Computed properties of Zr3CrSe6 (R-3)

The starting structure is a calculated one from the Alexandria database (agm002334487).

We optimised the atoms and lattice with plane-wave r2SCAN in VASP, keeping the symmetry. We then ran PBEsol+SOC (VASP) on the result. For comparison we relaxed it with PBEsol (VASP) and the machine-learned potential PET-OMat-S.

Computing times, on virtual CPUs of a shared Intel Xeon server
Method | k-points | One run
r2SCAN (VASP) | 6×6×6 | not given
r2SCAN (GPAW) | 6×6×6 | 6.5 min on 8 CPUs
PBEsol (VASP) | 6×6×6 | not given
PBEsol+SOC (VASP) | 6×6×6 | not given
revTPSS (VASP) | 6×6×6 | not given
HSE06 (VASP) | 4×4×4 | not given
PET-OMat-S | n/a | under 1 s on 1 CPU
PBEsol+DMFT (w2dynamics) | 6×6×6 | not given
One run is the wall time to compute the 10-atom cell from scratch, at fixed geometry with those k-points, plus any analysis of its bands, orbitals and charges, which differs between methods. DMFT's k-points and times are for primitive cells, which can have fewer atoms, and one run covers its bands and all the iterations of its loop.

r2SCAN tends to overstate a metal's moments. The density of states is a broadened average over interpolated bands, and can be 20% or more from the value at the Fermi level itself. The spins were started parallel, and another order may lie lower.

Property | r2SCAN | PBEsol | PBEsol+SOC | PET-OMat-S
Formation energy (eV/atom) | −1.426 | −1.211 | n/a | −1.188
Spin moment per atom (μB) | 0.42 | 0.29 | 0.38 | n/a
Volume per atom (Å³) | 23.37 | 21.11 | n/a | 22.37
Bulk modulus (GPa) | n/a | n/a | n/a | 48
Density of states at E_F (states/eV per atom) | 0.39 | 0.47 | 0.48 | n/a

It has no band gap in r2SCAN, and the states at the Fermi level are mainly Zr d and Cr d. Dynamical mean-field theory (PBEsol+DMFT in w2dynamics; U = 4.5 eV and J = 0.7 eV on Cr d; a static U of 3 eV on Se p) describes the paramagnet at 600 K. Such results depend on U and J, and some true Mott insulators stay metals. The paramagnet is a metal whose carriers scatter off the localised d electrons of Cr, so no mass enhancement is given. It has unscreened d moments of up to 4.4 μB.

At 0 K, PET-OMat-S finds no imaginary vibration in a supercell of 80 atoms.

data_Zr3CrSe6
_symmetry_space_group_name_H-M 'R-3'
_symmetry_Int_Tables_number 148
_cell_length_a 6.501
_cell_length_b 6.501
_cell_length_c 19.153
_cell_angle_alpha 90
_cell_angle_beta 90
_cell_angle_gamma 120
loop_
_atom_site_label
_atom_site_fract_x
_atom_site_fract_y
_atom_site_fract_z
Cr1 0 0 0
Se1 0.0025 0.3321 0.0815
Zr1 0 0 0.5
Zr2 0 0 0.1699